Relaxed structures: AgGaSeTe

In AgGaSeTe, one Ga atom in 8 was replaced by Zn, Cd or Sn. All runs used one cell of 32 atoms, in which the atoms and the lattice relaxed.

AgGaSeTe (I212121), relaxed in r2SCAN+D3(BJ):
{"group": "I2_12_12_1", "cell": {"a": 6.062, "b": 6.284, "c": 11.419}, "sites": [["Ag", "4c", 0, 0.25, 0.6091], ["Ga", "4c", 0, 0.25, 0.1189], ["Se", "4b", 0.25, 0.0378, 0], ["Te", "4a", 0.2371, 0.5, 0.25]]}

Zn substituting for Ga in AgGaSeTe (I212121), 1 in 8, relaxed in r2SCAN:
32
Lattice="6.0675 -6.2747 0 6.0176 6.2257 0 -6.0426 0.0245 11.6918" pbc="T T T"
Se 10.579 0.176 0.02
Se 7.536 2.876 0.02
Ag 6.049 -1.587 1.254
Zn 3.015 1.55 1.282
Ga 9.058 1.526 1.389
Ag 6.024 4.663 1.392
Te 4.465 -3.132 2.927
Te 1.617 0.033 2.948
Te 7.632 -0.042 2.927
Te 4.413 3.068 2.948
Ga 2.996 -1.582 4.454
Ag -0.022 1.544 4.544
Ag 6.052 1.557 4.544
Ga 3.035 4.683 4.454
Se 4.546 -0.257 5.825
Se 1.485 3.358 5.825
Se 1.531 -2.917 5.885
Se -1.519 -0.208 5.885
Ag 3.015 1.55 7.062
Ag 3.04 -4.7 7.192
Ga 0.006 -1.563 7.24
Ga 6.049 -1.587 7.226
Te -1.444 -3.14 8.74
Te 1.456 0.015 8.74
Te 7.457 -0.035 8.797
Te -1.427 3.135 8.797
Ga 0.011 -4.654 10.316
Ga 0.001 1.529 10.316
Ag -2.995 -1.556 10.388
Ag 3.008 -1.569 10.388
Se 1.496 -3.335 11.672
Se -1.484 0.21 11.672

Zn substituting for Ga in AgGaSeTe (I212121), 1 in 8, relaxed in PBEsol:
32
Lattice="5.9918 -6.1524 0 5.9511 6.1127 0 -5.9714 0.0199 11.7336" pbc="T T T"
Se 10.457 0.133 0.02
Se 7.448 2.874 0.02
Ag 5.977 -1.553 1.274
Zn 2.981 1.523 1.3
Ga 8.952 1.503 1.395
Ag 5.956 4.58 1.39
Te 4.444 -3.071 2.937
Te 1.571 0.038 2.945
Te 7.509 -0.035 2.937
Te 4.39 3.008 2.945
Ga 2.958 -1.545 4.465
Ga 3.003 4.592 4.465
Ag -0.021 1.511 4.554
Ag 5.982 1.536 4.554
Se 4.492 -0.201 5.842
Se 1.469 3.248 5.842
Se 1.514 -2.905 5.902
Se -1.504 -0.162 5.902
Ag 2.981 1.523 7.101
Ag 3.001 -4.609 7.221
Ga 5.977 -1.553 7.252
Ga 0.005 -1.533 7.266
Te 1.464 0.02 8.775
Te 7.402 -0.031 8.829
Te 4.497 3.027 8.775
Te -1.441 3.077 8.829
Ga 0.015 -4.567 10.36
Ag -2.962 -1.537 10.418
Ag 2.972 -1.53 10.418
Ga -0.005 1.501 10.36
Se 1.489 -3.23 11.722
Se -1.479 0.163 11.722

Zn substituting for Ga in AgGaSeTe (I212121), 1 in 8, relaxed in r2SCAN+D3(BJ):
32
Lattice="6.0277 -6.2497 0 5.9728 6.1957 0 -6.0002 0.027 11.6098" pbc="T T T"
Se 10.507 0.168 0.023
Se 7.48 2.863 0.023
Ag 6.007 -1.583 1.236
Zn 2.993 1.542 1.274
Ga 8.994 1.515 1.382
Ag 5.98 4.64 1.373
Te 4.443 -3.122 2.908
Te 1.601 0.035 2.926
Te 7.571 -0.044 2.908
Te 4.386 3.049 2.926
Ga 2.975 -1.577 4.415
Ga 3.012 4.661 4.415
Ag -0.023 1.536 4.525
Ag 6.01 1.549 4.525
Se 1.522 -2.904 5.846
Se 4.516 -0.259 5.782
Se -1.508 -0.207 5.846
Se 1.471 3.343 5.782
Ag 2.993 1.542 6.991
Ag 3.021 -4.681 7.128
Ga 0.007 -1.556 7.196
Ga 6.007 -1.583 7.18
Te -1.442 -3.129 8.678
Te 1.456 0.017 8.678
Te 7.413 -0.038 8.738
Te -1.426 3.122 8.738
Ga 0.012 -4.635 10.238
Ga 0.002 1.523 10.238
Ag -2.974 -1.552 10.327
Ag 2.987 -1.559 10.327
Se 1.488 -3.32 11.592
Se -1.474 0.209 11.592

Cd substituting for Ga in AgGaSeTe (I212121), 1 in 8, relaxed in r2SCAN:
32
Lattice="6.1008 -6.2871 0 6.0378 6.2254 0 -6.0693 0.0308 11.8012" pbc="T T T"
Se 10.626 0.176 0.025
Se 7.566 2.859 0.025
Ag 6.077 -1.595 1.312
Cd 3.027 1.549 1.281
Ga 9.096 1.518 1.403
Ag 6.046 4.661 1.395
Te 4.475 -3.139 2.96
Te 7.679 -0.051 2.96
Te 1.553 -0.033 3.085
Te 4.501 3.13 3.085
Ga 3.002 -1.632 4.538
Ga 3.051 4.73 4.538
Ag 6.119 1.526 4.623
Ag -0.065 1.571 4.623
Se 4.576 -0.288 5.867
Se 1.478 3.386 5.867
Se 1.551 -2.947 5.996
Se -1.536 -0.181 5.996
Ag 3.027 1.549 7.034
Ag 3.058 -4.708 7.335
Ga 0.008 -1.564 7.317
Ga 6.077 -1.595 7.299
Te 1.5 0.029 8.76
Te 4.554 3.069 8.76
Te 7.457 -0.037 8.899
Te -1.404 3.134 8.899
Ga -0.04 -4.635 10.377
Ag -3.043 -1.599 10.429
Ag 3.059 -1.53 10.429
Ga 0.056 1.507 10.377
Se 1.423 -3.238 11.662
Se -1.408 0.11 11.662

Cd substituting for Ga in AgGaSeTe (I212121), 1 in 8, relaxed in PBEsol:
32
Lattice="6.0272 -6.1691 0 5.9688 6.1122 0 -5.998 0.0285 11.8322" pbc="T T T"
Se 10.505 0.129 0.025
Se 7.475 2.856 0.025
Ag 6.005 -1.564 1.322
Cd 2.992 1.521 1.3
Ga 8.99 1.492 1.407
Ag 5.976 4.577 1.388
Te 4.456 -3.08 2.966
Te 7.555 -0.047 2.966
Te 1.506 -0.026 3.079
Te 4.478 3.067 3.079
Ga 2.969 -1.593 4.539
Ga 3.014 4.635 4.539
Ag -0.068 1.535 4.63
Ag 6.051 1.507 4.63
Se 4.524 -0.231 5.879
Se 1.459 3.272 5.879
Se 1.539 -2.931 6.007
Se -1.525 -0.139 6.007
Ag 2.992 1.521 7.072
Ga 6.005 -1.564 7.318
Ga 0.007 -1.535 7.334
Ag 3.021 -4.62 7.352
Te 1.502 0.035 8.79
Te 4.482 3.007 8.79
Te 7.408 -0.041 8.924
Te -1.424 3.083 8.924
Ga -0.028 -4.555 10.412
Ga 0.042 1.485 10.412
Ag -3.003 -1.582 10.454
Ag 3.017 -1.489 10.454
Se 1.424 -3.141 11.706
Se -1.409 0.071 11.706

Cd substituting for Ga in AgGaSeTe (I212121), 1 in 8, relaxed in r2SCAN+D3(BJ):
32
Lattice="6.0575 -6.2564 0 5.9931 6.1931 0 -6.0253 0.0317 11.7251" pbc="T T T"
Se 10.552 0.172 0.029
Se 7.508 2.845 0.029
Ag 6.033 -1.588 1.303
Cd 3.005 1.54 1.274
Ga 9.03 1.509 1.398
Ag 6.001 4.637 1.371
Te 4.451 -3.127 2.943
Te 7.616 -0.049 2.943
Te 1.535 -0.032 3.063
Te 4.474 3.113 3.063
Ga 2.979 -1.626 4.502
Ga 3.03 4.707 4.502
Ag 6.074 1.52 4.606
Ag -0.065 1.561 4.606
Se 4.545 -0.289 5.826
Se 1.464 3.369 5.826
Se 1.541 -2.934 5.962
Se -1.525 -0.179 5.962
Ag 3.005 1.54 6.96
Ag 3.037 -4.684 7.281
Ga 0.008 -1.556 7.279
Ga 6.033 -1.588 7.258
Te 1.501 0.033 8.7
Te 4.508 3.048 8.7
Te 7.409 -0.038 8.846
Te -1.399 3.119 8.846
Ga -0.041 -4.61 10.307
Ga 0.057 1.498 10.307
Ag -3.024 -1.596 10.371
Ag 3.04 -1.516 10.371
Se 1.415 -3.217 11.585
Se -1.399 0.105 11.585

Sn substituting for Ga in AgGaSeTe (I212121), 1 in 8, relaxed in r2SCAN:
32
Lattice="6.173 -6.3313 0 6.1256 6.285 0 -6.1493 0.0232 11.6846" pbc="T T T"
Se 10.746 0.207 0.007
Se 7.69 2.877 0.007
Sn 3.069 1.565 1.282
Ag 6.132 4.708 1.258
Ag 6.155 -1.6 1.397
Ga 9.218 1.542 1.391
Te 4.518 -3.185 2.955
Te 7.792 -0.015 2.955
Te 1.553 -0.115 3.061
Te 4.584 3.246 3.061
Ga 3.061 -1.671 4.532
Ga 3.077 4.802 4.532
Ag 6.157 1.54 4.575
Ag -0.019 1.591 4.575
Se 4.63 -0.305 5.827
Se 1.508 3.436 5.827
Se 1.548 -2.979 5.935
Se -1.536 -0.175 5.935
Ag 3.069 1.565 6.953
Ga 0.006 -1.577 7.238
Ga 6.155 -1.6 7.246
Ag 3.092 -4.743 7.259
Te 1.541 0.001 8.657
Te 4.597 3.13 8.657
Te 7.537 -0.005 8.815
Te -1.399 3.136 8.815
Ga -0.108 -4.677 10.237
Ga 0.12 1.523 10.237
Ag -3.1 -1.585 10.33
Ag 3.112 -1.569 10.33
Se 1.352 -3.225 11.535
Se -1.34 0.071 11.535

Sn substituting for Ga in AgGaSeTe (I212121), 1 in 8, relaxed in PBEsol:
32
Lattice="6.0928 -6.2102 0 6.0468 6.1655 0 -6.0698 0.0223 11.7366" pbc="T T T"
Se 10.609 0.155 0.004
Se 7.589 2.872 0.004
Sn 3.029 1.536 1.306
Ag 6.053 4.619 1.257
Ag 6.076 -1.569 1.399
Ga 9.099 1.513 1.397
Te 4.493 -3.123 2.965
Te 7.658 -0.016 2.965
Te 1.492 -0.117 3.069
Te 4.566 3.189 3.069
Ga 3.023 -1.634 4.545
Ga 3.035 4.706 4.545
Ag 6.08 1.511 4.588
Ag -0.022 1.561 4.588
Se 4.57 -0.245 5.852
Se 1.488 3.317 5.852
Se 1.529 -2.967 5.956
Se -1.518 -0.127 5.956
Ag 3.029 1.536 7.015
Ag 3.052 -4.652 7.282
Ga 6.076 -1.569 7.277
Ga 0.006 -1.547 7.27
Te 1.548 -0.002 8.706
Te 4.511 3.073 8.706
Te 7.479 -0.008 8.851
Te -1.421 3.08 8.851
Ga -0.098 -4.594 10.283
Ga 0.109 1.5 10.283
Ag -3.056 -1.554 10.38
Ag 3.067 -1.54 10.38
Se 1.348 -3.126 11.594
Se -1.337 0.032 11.594

Sn substituting for Ga in AgGaSeTe (I212121), 1 in 8, relaxed in r2SCAN+D3(BJ):
32
Lattice="6.135 -6.3031 0 6.083 6.2521 0 -6.109 0.0255 11.5997" pbc="T T T"
Se 10.675 0.201 0.009
Se 7.639 2.861 0.009
Ag 6.089 4.683 1.229
Sn 3.048 1.557 1.261
Ag 6.116 -1.595 1.401
Ga 9.157 1.531 1.385
Te 4.496 -3.179 2.941
Te 7.735 -0.011 2.941
Te 1.541 -0.116 3.032
Te 4.555 3.229 3.032
Ga 3.038 -1.668 4.494
Ga 3.058 4.781 4.494
Ag 6.104 1.534 4.555
Ag -0.008 1.579 4.555
Se 4.601 -0.309 5.783
Se 1.495 3.422 5.783
Se 1.535 -2.969 5.894
Se -1.522 -0.17 5.894
Ag 3.048 1.557 6.87
Ag 3.074 -4.721 7.194
Ga 0.007 -1.569 7.194
Ga 6.116 -1.595 7.202
Te 1.547 0.001 8.589
Te 4.549 3.113 8.589
Te 7.491 -0.003 8.756
Te -1.395 3.116 8.756
Ga -0.112 -4.649 10.158
Ga 0.125 1.51 10.158
Ag -3.083 -1.575 10.267
Ag 3.096 -1.564 10.267
Se 1.338 -3.199 11.451
Se -1.325 0.06 11.451
